Relaxed structures: Mg2CeSi2

In Mg2CeSi2, a fraction x of the Ce atoms was replaced by Nd. Every composition used one cell of 10 atoms with 2 of these sites, and the atoms and the lattice relaxed.

Mg2CeSi2 (P4/mmm), spin-polarized, relaxed in PBEsol (our DFT code):
{"group": "P4/mmm", "cell": {"a": 4.169, "c": 5.786}, "sites": [["Ce", "1a", 0, 0, 0], ["Mg", "2e", 0, 0.5, 0.5], ["Si", "2h", 0.5, 0.5, 0.197]]}

Mg2CeSi2 (P4/mmm), spin-polarized, relaxed in SOGGA (VASP):
{"group": "P4/mmm", "cell": {"a": 4.149, "c": 5.777}, "sites": [["Ce", "1a", 0, 0, 0], ["Mg", "2e", 0, 0.5, 0.5], ["Si", "2h", 0.5, 0.5, 0.1969]]}

Mg2CeSi2 (P4/mmm), spin-polarized, relaxed in r2SCAN (VASP) (doubtful):
{"group": "P4/mmm", "cell": {"a": 4.238, "c": 5.81}, "sites": [["Ce", "1a", 0, 0, 0], ["Mg", "2e", 0, 0.5, 0.5], ["Si", "2h", 0.5, 0.5, 0.1975]]}

Mg4CeNdSi4 (I4/mmm), spin-polarized, relaxed in SOGGA (VASP):
{"group": "I4/mmm", "cell": {"a": 5.892, "c": 11.536}, "sites": [["Ce", "2b", 0, 0, 0.5], ["Mg", "8f", 0.25, 0.25, 0.25], ["Nd", "2a", 0, 0, 0], ["Si", "8g", 0, 0.5, 0.0984]]}

Mg2NdSi2 (P4/mmm), spin-polarized, relaxed in PBEsol (our DFT code):
{"group": "P4/mmm", "cell": {"a": 4.202, "c": 5.789}, "sites": [["Mg", "2e", 0, 0.5, 0.5], ["Nd", "1a", 0, 0, 0], ["Si", "2h", 0.5, 0.5, 0.1969]]}

Mg2NdSi2 (P4/mmm), spin-polarized, relaxed in SOGGA (VASP):
{"group": "P4/mmm", "cell": {"a": 4.186, "c": 5.781}, "sites": [["Mg", "2e", 0, 0.5, 0.5], ["Nd", "1a", 0, 0, 0], ["Si", "2h", 0.5, 0.5, 0.1968]]}

Mg2NdSi2 (P4/mmm), spin-polarized, relaxed in r2SCAN (VASP):
{"group": "P4/mmm", "cell": {"a": 4.267, "c": 5.813}, "sites": [["Mg", "2e", 0, 0.5, 0.5], ["Nd", "1a", 0, 0, 0], ["Si", "2h", 0.5, 0.5, 0.1974]]}
